Computed properties of RuCu3Ti5 (I-4m2)

This crystal was modelled from RuCu3Al5 (F222; itself made from Al2Cu by substitution) by replacing Al by Ti.

We optimised the atoms and lattice with plane-wave r2SCAN in VASP, keeping the symmetry. For comparison we relaxed it with PBEsol (VASP) and the machine-learned potential PET-OMat-S.

Computing times, on virtual CPUs of a shared Intel Xeon server
Method | k-points | One run
r2SCAN (VASP) | 8×8×8 | 3.1 min on 16 CPUs
PBEsol (VASP) | 8×8×8 | 1.8 min on 4 CPUs
PET-OMat-S | n/a | under 1 s on 1 CPU
One run is the wall time to compute the 9-atom cell from scratch, at fixed geometry with those k-points, plus any analysis of its bands, orbitals and charges, which differs between methods.

A machine-learned potential finds that this structure, once disturbed, distorts and gains at least 448 meV per atom. The density of states is a broadened average over interpolated bands, and can be 20% or more from the value at the Fermi level itself.

The crystal is tetragonal, I-4m2 (No. 119), with a = 4.178 Å, c = 17.320 Å. Its sites are Ti 4f (1/2, 0, 0.1034), 4f (0, 1/2, 0.0728), 2c (0, 1/2, 1/4); Cu 2b (0, 0, 1/2), 4e (0, 0, 0.1673); Ru 2d (1/2, 0, 1/4).

Formation energy (eV/atom): r2SCAN gives 0.352, PBEsol gives 0.369, PET-OMat-S gives 0.327
Volume per atom (Å³): r2SCAN gives 16.79, PBEsol gives 16.29, PET-OMat-S gives 16.94
Density of states at E_F (states/eV per atom): r2SCAN gives 1.24, PBEsol gives 1.36

It has no band gap in r2SCAN, and the states at the Fermi level are mainly Ti d.

At 0 K, PET-OMat-S finds it unstable, with imaginary vibration at the zone centre (down to 74i cm⁻¹). In r2SCAN it is unstable against its elements.